Relaxed structures: Ag2Se

Films of Ag2Se with (100) faces were cut to different thicknesses. Each has the bulk's composition, and bare surfaces. The in-plane lattice was held at the bulk's, and all atoms relaxed.

The (100) surface of Ag2Se (Cmcm), 4.6 Å film, relaxed in PBEsol (VASP):
12
Lattice="7.277 0 0 0 7.7656 0 0 0 15.302" pbc="T T F"
Ag 0 1.941 5.773
Ag 3.639 1.941 5.773
Se 5.458 0.299 5.958
Se 1.819 3.584 5.958
Ag 1.819 5.578 7.488
Ag 5.458 6.071 7.488
Ag 1.819 1.695 7.814
Ag 5.458 2.188 7.814
Se 5.458 4.182 9.344
Se 1.819 7.467 9.344
Ag 0 5.824 9.529
Ag 3.639 5.824 9.529

The (100) surface of Ag2Se (Cmcm), 6.9 Å film, relaxed in PBEsol (VASP):
18
Lattice="7.277 0 0 0 7.7656 0 0 0 17.6041" pbc="T T F"
Se 5.458 0.441 6.212
Se 1.819 3.442 6.212
Ag 5.458 5.78 6.813
Ag 1.819 5.868 6.813
Ag 0 1.941 7.173
Ag 3.639 1.941 7.173
Ag 5.458 0.37 8.802
Ag 1.819 3.513 8.802
Se 5.458 3.995 8.802
Ag 0 5.824 8.802
Ag 3.639 5.824 8.802
Se 1.819 7.653 8.802
Ag 0 1.941 10.431
Ag 3.639 1.941 10.431
Ag 5.458 5.78 10.791
Ag 1.819 5.868 10.791
Se 5.458 0.441 11.393
Se 1.819 3.442 11.393

The (100) surface of Ag2Se (Cmcm), 9.2 Å film, relaxed in PBEsol (VASP):
24
Lattice="7.277 0 0 0 7.7656 0 0 0 19.9061" pbc="T T F"
Se 5.458 0.38 6.047
Se 1.819 3.502 6.047
Ag 0 1.941 6.746
Ag 3.639 1.941 6.746
Ag 1.819 5.682 7.241
Ag 5.458 5.967 7.241
Ag 5.458 0.661 8.61
Ag 1.819 3.222 8.61
Se 5.458 3.999 8.795
Se 1.819 7.649 8.795
Ag 0 5.824 9.44
Ag 3.639 5.824 9.44
Ag 0 1.941 10.466
Ag 3.639 1.941 10.466
Se 5.458 0.117 11.111
Se 1.819 3.766 11.111
Ag 5.458 4.544 11.296
Ag 1.819 7.104 11.296
Ag 1.819 1.799 12.665
Ag 5.458 2.084 12.665
Ag 0 5.824 13.16
Ag 3.639 5.824 13.16
Se 5.458 4.263 13.86
Se 1.819 7.385 13.86
